Ga3AlBSb5 (Imm2)

This crystal was built from Ga3AlBAs5 (Imm2; itself made from GaAs by substitution) by replacing As by Sb.

Structure relaxed by r2SCAN in our DFT code. Also run on that structure: the hybrid HSE06 (our DFT code).

Computing times, on virtual CPUs of a shared AMD EPYC server
Method | k-points | One run
r2SCAN (our DFT code) | 6×6×6 | 1.8 min on 1 CPU
TASK (VASP) | 6×6×6 | not given
r2SCAN+SOC (our DFT code) | 6×6×6 | 3.6 min on 2 CPUs
HSE06 (our DFT code) | 3×3×3 | 57 s on 2 CPUs
HISS (our DFT code) | 3×3×3 | 48 s on 2 CPUs
One run is the wall time to compute the 10-atom cell from scratch, at fixed geometry with those k-points, plus any analysis of its bands, orbitals and charges, which differs between methods.

Spin-orbit coupling is left out of the properties listed below, though the crystal holds Sb. For the thermal conductivity, force constants were fitted to randomly displaced supercells, with k-meshes of their own, for the phonons' Boltzmann equation with three-phonon, four-phonon and isotope scattering. The crystal is perfect, ordered and at its 0 K volume, and conduction and scattering by electrons are left out. With r2SCAN or PBEsol, half of about 90 measured crystals came within a fifth and nine in ten within a factor of 2, not counting the softest and most anharmonic, for which no value is given. Where a gap was too narrow for Born charges, long-range dipole forces are left out, which in tests changed a value by up to about 10%. A random alloy can conduct several times less than an ordered one, and tens of times less if its masses differ widely. A learned potential lacks long-range dipole forces, and is typically 10 to 25% from DFT.

{"space_group": "Imm2 (No. 44)", "abc_angstrom": [4.202, 4.212, 30.139], "angles": [90, 90, 90], "sites": [["B", "2a", 0, 0, 0.0009], ["Al", "2a", 0, 0, 0.4065], ["Ga", "2a", 0, 0, 0.8015], ["Ga", "2a", 0, 0, 0.1974], ["Ga", "2a", 0, 0, 0.5935], ["Sb", "2b", 0, 0.5, 0.3538], ["Sb", "2b", 0.5, 0, 0.2496], ["Sb", "2b", 0, 0.5, 0.1455], ["Sb", "2b", 0.5, 0, 0.0414], ["Sb", "2b", 0.5, 0, 0.46]]}

At 0 K, r2SCAN finds no imaginary vibration at the zone centre.

Band gap (eV): r2SCAN gives 0.15, HSE06 gives 0.57
Formation energy (eV/atom): r2SCAN gives −0.028
Volume per atom (Å³): r2SCAN gives 26.67
Mean lattice thermal conductivity at 300 K (W/(m K)): r2SCAN gives 19.5

The r2SCAN gap is so narrow that the bands may be crossed or inverted.